Relaxed structures: Zn3InAlO6

A uniaxial stress strained Zn3InAlO6 along [11-20]. Positive strain is tensile. Indices refer to the conventional cell of the ordered crystal (R3m). The atoms and the rest of the lattice relaxed, so that the only stress is the imposed one.

Zn3InAlO6 (R3m), -0.75% uniaxial strain along [11-20], relaxed in PBE (VASP):
{"group": "Cm", "cell": {"a": 5.725, "b": 3.27, "c": 14.121, "beta": 97.82}, "sites": [["Al", "2a", 0.3632, 0.5, 0.5895], ["In", "2a", 0.4983, 0.5, 0.9946], ["O", "2a", 0.0863, 0, 0.2634], ["O", "2a", 0.1924, 0.5, 0.0745], ["O", "2a", 0.1954, 0, 0.5893], ["O", "2a", 0.3041, 0, 0.9144], ["O", "2a", 0.319, 0.5, 0.4536], ["O", "2a", 0.4102, 0.5, 0.7251], ["Zn", "2a", 0.1346, 0, 0.4064], ["Zn", "2a", 0.239, 0.5, 0.2168], ["Zn", "2a", 0.2576, 0, 0.7725]]}

Zn3InAlO6 (R3m), +0.75% uniaxial strain along [11-20], relaxed in PBE (VASP):
{"group": "Cm", "cell": {"a": 5.689, "b": 3.319, "c": 14.065, "beta": 97.69}, "sites": [["Al", "2a", 0.1369, 0, 0.4105], ["In", "2a", 0.0019, 0, 0.0054], ["O", "2a", 0.0934, 0, 0.2747], ["O", "2a", 0.1834, 0, 0.5466], ["O", "2a", 0.1945, 0.5, 0.0854], ["O", "2a", 0.3026, 0.5, 0.4108], ["O", "2a", 0.3095, 0, 0.9257], ["O", "2a", 0.4106, 0.5, 0.7368], ["Zn", "2a", 0.2427, 0.5, 0.2278], ["Zn", "2a", 0.2608, 0, 0.7829], ["Zn", "2a", 0.3637, 0.5, 0.5932]]}

Zn3InAlO6 (R3m), +1.5% uniaxial strain along [11-20], relaxed in PBE (VASP):
{"group": "Cm", "cell": {"a": 5.672, "b": 3.344, "c": 14.037, "beta": 97.63}, "sites": [["Al", "2a", 0.137, 0, 0.4105], ["In", "2a", 0.002, 0, 0.0054], ["O", "2a", 0.0952, 0, 0.2747], ["O", "2a", 0.1846, 0, 0.5468], ["O", "2a", 0.1938, 0.5, 0.0853], ["O", "2a", 0.3016, 0.5, 0.4108], ["O", "2a", 0.3104, 0, 0.9258], ["O", "2a", 0.4089, 0.5, 0.7369], ["Zn", "2a", 0.2429, 0.5, 0.228], ["Zn", "2a", 0.2606, 0, 0.7827], ["Zn", "2a", 0.3628, 0.5, 0.593]]}

Zn3InAlO6 (R3m), +1.5% uniaxial strain along [11-20], other dimensions held, relaxed in PBE (VASP):
{"group": "Cm", "cell": {"a": 5.707, "b": 3.344, "c": 14.094, "beta": 97.76}, "sites": [["Al", "2a", 0.1369, 0, 0.4105], ["In", "2a", 0.0019, 0, 0.0055], ["O", "2a", 0.0939, 0, 0.2748], ["O", "2a", 0.1841, 0, 0.5465], ["O", "2a", 0.1944, 0.5, 0.0853], ["O", "2a", 0.3022, 0.5, 0.4108], ["O", "2a", 0.3096, 0, 0.926], ["O", "2a", 0.41, 0.5, 0.7368], ["Zn", "2a", 0.2424, 0.5, 0.228], ["Zn", "2a", 0.2609, 0, 0.7828], ["Zn", "2a", 0.3636, 0.5, 0.5929]]}
